Relaxed structures: IrCoSi2

Films of IrCoSi2 were cut with (001) or (100) faces. Each has the bulk's composition, and bare surfaces. The in-plane lattice was held at the bulk's, and all atoms relaxed.

The (100) surface of IrCoSi2 (P21), 9.2 Å film, relaxed in PBE:
16
Lattice="4.6239 0 0 0 4.631 0 0 0 21.2213" pbc="T T F"
Si 1.419 4.066 6.512
Ir 0.717 1.781 6.73
Si 3.605 3.024 7.631
Co 2.953 0.615 7.868
Si 0.807 0.7 8.762
Co 1.724 2.938 8.9
Ir 3.968 3.892 10.038
Si 3.035 1.508 10.121
Si 1.604 3.824 11.101
Ir 0.671 1.576 11.184
Co 2.915 0.622 12.321
Si 3.832 3.016 12.46
Co 1.686 2.931 13.353
Si 1.034 0.709 13.59
Ir 3.921 4.096 14.491
Si 3.22 1.75 14.709
